Relaxed structures: MoSi2

The amount of Re in MoSi2 was varied, by putting it in place of one Mo atom in cells of 24 and 12 atoms. In each cell the atoms and the lattice relaxed.

MoSi2 (Pnma), relaxed in r2SCAN+SOC:
{"group": "Pnma", "cell": {"a": 6.047, "b": 3.335, "c": 8.375}, "sites": [["Mo", "4c", 0.2486, 0.25, 0.8259], ["Si", "4c", 0.0669, 0.75, 0.6212], ["Si", "4c", 0.1352, 0.75, 0.0372]]}

Re substituting for Mo in MoSi2 (Pnma), 12.5% Re, relaxed in r2SCAN:
24
Lattice="0 -6.6443 0 6.0658 -3.3222 -0.0025 -0.0035 3.3222 8.3452" pbc="T T T"
Si 0.817 -4.153 0.323
Si 0.817 -0.83 0.323
Si 2.627 -5.814 1.013
Si 2.63 -2.492 1.008
Mo 4.556 -7.476 1.432
Mo 4.556 -4.151 1.432
Mo 1.524 -4.154 2.743
Mo 1.524 -0.83 2.743
Si 5.663 -5.814 3.148
Si 5.661 -2.492 3.162
Si 3.849 -4.149 3.847
Si 3.849 -0.835 3.847
Si 2.213 -5.814 4.497
Si 2.213 -2.492 4.497
Si 0.403 -4.15 5.188
Si 0.403 -0.833 5.188
Re 4.537 -5.814 5.6
Mo 4.542 -2.492 5.61
Mo 1.502 -2.492 6.901
Mo 1.509 0.831 6.905
Si 3.429 -4.15 7.333
Si 3.429 -0.833 7.333
Si 5.247 -5.814 8.012
Si 5.248 -2.492 8.023

Re substituting for Mo in MoSi2 (Pnma), 12.5% Re, relaxed in PBEsol:
24
Lattice="0 -6.6149 0 6.0537 -3.3074 -0.0025 -0.0034 3.3074 8.321" pbc="T T T"
Si 0.816 -4.134 0.328
Si 0.816 -0.827 0.328
Si 2.626 -5.788 1.023
Si 2.628 -2.481 1.019
Mo 4.548 -7.443 1.429
Mo 4.548 -4.133 1.429
Mo 1.522 -4.135 2.735
Mo 1.522 -0.826 2.735
Si 5.657 -5.788 3.123
Si 5.654 -2.481 3.14
Si 3.841 -4.13 3.829
Si 3.841 -0.831 3.829
Si 2.208 -5.788 4.49
Si 2.208 -2.481 4.49
Si 0.398 -4.132 5.185
Si 0.398 -0.829 5.185
Re 4.528 -5.788 5.585
Mo 4.532 -2.481 5.594
Mo 1.498 -2.481 6.882
Mo 1.505 0.827 6.885
Si 3.417 -4.131 7.3
Si 3.417 -0.83 7.3
Si 5.237 -5.788 7.985
Si 5.238 -2.481 7.993

Re substituting for Mo in MoSi2 (Pnma), 12.5% Re, relaxed in r2SCAN+SOC:
24
Lattice="0 -6.6457 0 6.0644 -3.3229 -0.0025 -0.0034 3.3229 8.3443" pbc="T T T"
Si 0.817 -4.154 0.322
Si 0.817 -0.83 0.322
Si 2.626 -5.815 1.012
Si 2.629 -2.492 1.008
Mo 4.555 -7.478 1.433
Mo 4.555 -4.152 1.433
Mo 1.524 -4.155 2.742
Mo 1.524 -0.83 2.742
Si 5.661 -5.815 3.147
Si 5.66 -2.492 3.162
Si 3.849 -4.149 3.848
Si 3.849 -0.835 3.848
Si 2.212 -5.815 4.496
Si 2.212 -2.492 4.496
Si 0.403 -4.151 5.187
Si 0.403 -0.833 5.187
Re 4.536 -5.815 5.601
Mo 4.541 -2.492 5.611
Mo 1.501 -2.492 6.9
Mo 1.508 0.831 6.904
Si 3.428 -4.151 7.333
Si 3.428 -0.833 7.333
Si 5.246 -5.815 8.012
Si 5.247 -2.492 8.023

Re substituting for Mo in MoSi2 (Pnma), 12.5% Re, relaxed in HSE06:
24
Lattice="0 -6.6139 0 6.0574 -3.3069 -0.0026 -0.0035 3.3069 8.3013" pbc="T T T"
Si 0.816 -4.133 0.324
Si 0.816 -0.827 0.324
Si 2.63 -5.787 1.024
Si 2.633 -2.48 1.02
Mo 4.55 -7.442 1.422
Mo 4.55 -4.133 1.422
Mo 1.522 -4.134 2.731
Mo 1.522 -0.826 2.731
Si 5.662 -5.787 3.113
Si 5.66 -2.48 3.128
Si 3.844 -4.128 3.823
Si 3.844 -0.832 3.823
Si 2.21 -5.787 4.475
Si 2.208 -2.48 4.476
Si 0.397 -4.132 5.175
Si 0.397 -0.828 5.175
Re 4.53 -5.787 5.57
Mo 4.535 -2.48 5.578
Mo 1.499 -2.48 6.868
Mo 1.507 0.827 6.871
Si 3.417 -4.13 7.282
Si 3.417 -0.83 7.282
Si 5.24 -5.787 7.97
Si 5.241 -2.48 7.979

Re substituting for Mo in MoSi2 (Pnma), 25% Re, relaxed in r2SCAN:
12
Lattice="0 -3.3075 0 -6.0881 0 0.0065 0.0088 0 -8.3236" pbc="T T T"
Si -5.263 -0.827 -7.981
Si -3.444 -2.481 -7.312
Mo -1.507 -0.827 -6.906
Mo -4.548 -0.827 -5.56
Si -0.399 -2.481 -5.177
Si -2.22 -0.827 -4.498
Si -3.858 -2.481 -3.815
Si -5.675 -0.827 -3.136
Re -1.528 -2.481 -2.751
Mo -4.576 -2.481 -1.416
Si -2.645 -0.827 -1.006
Si -0.813 -2.481 -0.344

Re substituting for Mo in MoSi2 (Pnma), 25% Re, relaxed in PBEsol:
12
Lattice="0 -3.2932 0 -6.0777 0 0.0062 0.0085 0 -8.3017" pbc="T T T"
Si -5.253 -0.823 -7.954
Si -3.434 -2.47 -7.279
Mo -1.504 -0.823 -6.888
Mo -4.54 -0.823 -5.547
Si -0.392 -2.47 -5.18
Si -2.216 -0.823 -4.494
Si -3.853 -2.47 -3.798
Si -5.67 -0.823 -3.116
Re -1.526 -2.47 -2.743
Mo -4.569 -2.47 -1.412
Si -2.647 -0.823 -1.015
Si -0.812 -2.47 -0.347

Re substituting for Mo in MoSi2 (Pnma), 25% Re, relaxed in r2SCAN+SOC:
12
Lattice="0 -3.3085 0 -6.0874 0 0.0063 0.0086 0 -8.3218" pbc="T T T"
Si -5.262 -0.827 -7.98
Si -3.445 -2.481 -7.311
Mo -1.507 -0.827 -6.905
Mo -4.548 -0.827 -5.559
Si -0.399 -2.481 -5.176
Si -2.219 -0.827 -4.497
Si -3.857 -2.481 -3.814
Si -5.674 -0.827 -3.136
Re -1.527 -2.481 -2.75
Mo -4.575 -2.481 -1.416
Si -2.645 -0.827 -1.006
Si -0.814 -2.481 -0.343

Re substituting for Mo in MoSi2 (Pnma), 25% Re, relaxed in HSE06:
12
Lattice="0 -3.2904 0 -6.0834 0 0.0066 0.009 0 -8.2835" pbc="T T T"
Si -5.258 -0.823 -7.939
Si -3.435 -2.468 -7.26
Mo -1.506 -0.823 -6.876
Mo -4.544 -0.823 -5.531
Si -0.391 -2.468 -5.171
Si -2.219 -0.823 -4.484
Si -3.856 -2.468 -3.792
Si -5.674 -0.823 -3.107
Re -1.528 -2.468 -2.742
Mo -4.572 -2.468 -1.404
Si -2.651 -0.823 -1.012
Si -0.812 -2.468 -0.343
